Computed properties of In2Al3As4Bi (I-4m2)

In2Al3As4Bi was derived from In2Al3As4Sb (I-4m2; itself made from AlAs by substitution) by replacing Sb by Bi.

Method
VASP relaxed the cell in HSE06, with PBE PAW potentials (Al, As, In_d, Bi_d), a 450 eV cutoff, Gaussian smearing of 0.02 eV, 25% exact exchange screened at 0.2 1/Å, and energies, forces and stresses corrected to twice the k-points along each axis by r2SCAN's change. A copy was also relaxed with r2SCAN (VASP) and the machine-learned potential PET-MAD-S 1.6.

Computing times, on virtual CPUs of a shared Intel Xeon server
Method | k-points | One run
HSE06 (VASP) | 4×4×4 | 10 min on 16 CPUs
r2SCAN (VASP) | 6×6×6 | 3.5 min on 2 CPUs
SCAN (VASP) | 6×6×6 | 17 min on 1 CPU
mTASK (VASP) | 6×6×6 | 29 min on 1 CPU
B1WC (VASP) | 3×3×3 | 2 min on 6 CPUs
PET-MAD-S 1.6 | n/a | under 1 s on 1 CPU
One run is the wall time to compute the 10-atom cell from scratch, at fixed geometry with those k-points, plus any analysis of its bands, orbitals and charges, which differs between methods. Semilocal runs correct the energies, forces and stresses of HSE06 (VASP) for a coarse k-mesh, and a single run's time leaves them out.

Spin-orbit coupling is left out of the properties listed below, though the crystal holds Bi. The HSE06 k-mesh is coarse, which can put its gap about 0.05 eV off.

Structure
Tetragonal, I-4m2 (No. 119), with a = 4.219 Å, c = 29.942 Å
Al 4e (0, 0, 0.1944), 2a (0, 0, 0)
As 4f (1/2, 0, 0.1497), 4f (0, 1/2, 0.0443)
In 4e (0, 0, 0.4031)
Bi 2c (0, 1/2, 1/4)

Properties
Property | Method and value
Band gap (eV) | HSE06 gives 0.90, r2SCAN gives 0.65
Formation energy (eV/atom) | HSE06 gives −0.380, r2SCAN gives −0.378, PET-MAD-S 1.6 gives −0.367
Volume per atom (Å³) | HSE06 gives 26.65, r2SCAN gives 26.70, PET-MAD-S 1.6 gives 26.80
Bulk modulus (GPa) | PET-MAD-S 1.6 gives 58

In HSE06 the gap is direct; the valence edge is mainly Bi p and As p; the conduction edge is mainly As s and Al s. mTASK in the program VASP disagrees on the band gap, giving 1.56 eV. PBEsol in the program VASP disagrees on the band gap, giving 0.17 eV. The tight-binding model GFN1-xTB has no result, as it failed a test of convergence.

Stability
At 0 K, PET-MAD-S 1.6 finds no imaginary vibration in a supercell of 40 atoms.